Relaxed structures: Mo2SSe3

One point defect at a time was put into Mo2SSe3: Se vacancy (site 1 of 3); Mo vacancy (next to 6 Se); F interstitial. The perfect cell has 24 atoms. Its lattice was held, and the atoms relaxed.

A neutral Se vacancy (site 1 of 3) in Mo2SSe3 (P3m1), 24-atom cell, relaxed in PBE+D3(BJ) (VASP):
{"group": "P3m1", "cell": {"a": 6.49, "c": 12.57}, "sites": [["Mo", "1b", "1/3", "2/3", 0.757], ["Mo", "1c", "2/3", "1/3", 0.2489], ["Mo", "3d", 0.1722, 0.3444, 0.248], ["Mo", "3d", 0.3333, 0.1666, 0.7563], ["S", "1c", "2/3", "1/3", 0.8772], ["S", "3d", 0.1664, 0.3328, 0.8774], ["Se", "1b", "1/3", "2/3", 0.1117], ["Se", "1c", "2/3", "1/3", 0.621], ["Se", "3d", 0.1672, 0.3344, 0.6211], ["Se", "3d", 0.3275, 0.1637, 0.1158], ["Se", "3d", 0.3341, 0.167, 0.3821]]}
